Monoclinic Ga2LuScO6 from first principles

Ga2LuScO6 was derived from GaAlO3 (Cm; itself made from Al2O3 by substitution) by replacing Al by Lu, then replacing 50% of the Lu by Sc in an ordered pattern.

Structure relaxed by PBEsol in a DFT program. Also run on that structure: the hybrid PBEsol0 and r2SCAN. Relaxed separately: the machine-learned potential MACE-MPA-0.

Computing times, on virtual CPUs of a shared Intel Xeon (Granite Rapids) server
Method | k-points | One run
PBEsol | 8×8×4 | 2.4 min on 1 CPU
r2SCAN | 8×8×4 | 3.7 min on 1 CPU
PBEsol0 | 5×5×2 | 6.3 min on 1 CPU
MACE-MPA-0 | n/a | under 1 s on 1 CPU
One run is the wall time to compute the 10-atom cell from scratch, at fixed geometry with those k-points, plus any analysis of its bands, orbitals and charges, which differs between methods.

Band gap (eV): PBEsol gives 2.46, PBEsol0 gives 4.91, r2SCAN gives 3.15
Formation energy (eV/atom): PBEsol gives −2.664, MACE-MPA-0 gives −2.798
Volume per atom (Å³): PBEsol gives 11.73, MACE-MPA-0 gives 12.19
Harmonic-mean electron mass (m_e): PBEsol gives 0.339, r2SCAN gives 0.365

In PBEsol the valence edge is mainly O p; the conduction edge is mainly Ga s and O s.

At 0 K, MACE-MPA-0 finds it unstable against strain. Its PBEsol energy of mixing from GaLuO3 and GaScO3 in the Cm structure is −12 meV/atom.

The crystal is monoclinic, Cm (No. 8), with a = 12.230 Å, b = 3.135 Å, c = 6.431 Å, β = 107.9°. Its sites are O 2a (0.8320, 0, 0.854), 2a (0.2018, 0, 0.108), 2a (0.5248, 0, 0.788), 2a (0.4672, 0, 0.230), 2a (0.1640, 0, 0.562), 2a (0.8368, 0, 0.474); Sc 2a (0.8654, 0, 0.175); Lu 2a (0.6455, 0, 0.319); Ga 2a (0.1101, 0, 0.805), 2a (0.3525, 0, 0.685). Lu has 6 O at 2.08 to 2.31 Å; Sc has 6 O at 1.97 to 2.47 Å.